Relaxed structures: FeCo2NiB2

Biaxial strain was applied to FeCo2NiB2 in the (010) plane. Positive strain is tensile. Indices refer to the conventional cell of the ordered crystal (Cm). The atoms and the rest of the lattice relaxed, so that the only stress is the imposed one.

FeCo2NiB2 (Cm), -2% biaxial strain in the (010) plane, spin-polarized, relaxed in PBEsol (VASP):
{"group": "Cm", "cell": {"a": 6.79, "b": 4.266, "c": 4.839, "beta": 134.51}, "sites": [["B", "4b", 0.0019, 0.2468, 0.0011], ["Co", "2a", 0.3306, 0, 0.1592], ["Co", "2a", 0.3316, 0.5, 0.5021], ["Fe", "2a", 0.1679, 0, 0.5024], ["Ni", "2a", 0.1662, 0.5, 0.834]]}

FeCo2NiB2 (Cm), -1% biaxial strain in the (010) plane, spin-polarized, relaxed in PBEsol (VASP):
{"group": "Cm", "cell": {"a": 6.859, "b": 4.219, "c": 4.888, "beta": 134.51}, "sites": [["B", "4b", 0.002, 0.2486, 0.0011], ["Co", "2a", 0.3312, 0, 0.1611], ["Co", "2a", 0.333, 0.5, 0.5036], ["Fe", "2a", 0.1663, 0, 0.5014], ["Ni", "2a", 0.1655, 0.5, 0.8316]]}

FeCo2NiB2 (Cm), +1% biaxial strain in the (010) plane, spin-polarized, relaxed in PBEsol (VASP):
{"group": "Cm", "cell": {"a": 6.997, "b": 4.13, "c": 4.987, "beta": 134.51}, "sites": [["B", "4b", 0.0022, 0.2503, 0.0012], ["Co", "2a", 0.3329, 0, 0.1648], ["Co", "2a", 0.3355, 0.5, 0.5056], ["Fe", "2a", 0.1636, 0, 0.4998], ["Ni", "2a", 0.1636, 0.5, 0.8273]]}

FeCo2NiB2 (Cm), +2% biaxial strain in the (010) plane, spin-polarized, relaxed in PBEsol (VASP):
{"group": "Cm", "cell": {"a": 7.067, "b": 4.086, "c": 5.036, "beta": 134.51}, "sites": [["B", "4b", 0.0022, 0.2507, 0.0014], ["Co", "2a", 0.3341, 0, 0.1668], ["Co", "2a", 0.3367, 0.5, 0.5063], ["Fe", "2a", 0.1623, 0, 0.4989], ["Ni", "2a", 0.1624, 0.5, 0.8252]]}

FeCo2NiB2 (Cm), +2% biaxial strain in the (010) plane, other dimensions held, spin-polarized, relaxed in PBEsol (VASP):
{"group": "Cm", "cell": {"a": 7.067, "b": 4.173, "c": 5.036, "beta": 134.51}, "sites": [["B", "4b", 0.0023, 0.2495, 0.0011], ["Co", "2a", 0.3327, 0, 0.1633], ["Co", "2a", 0.3351, 0.5, 0.5064], ["Fe", "2a", 0.1638, 0, 0.4995], ["Ni", "2a", 0.1638, 0.5, 0.8286]]}
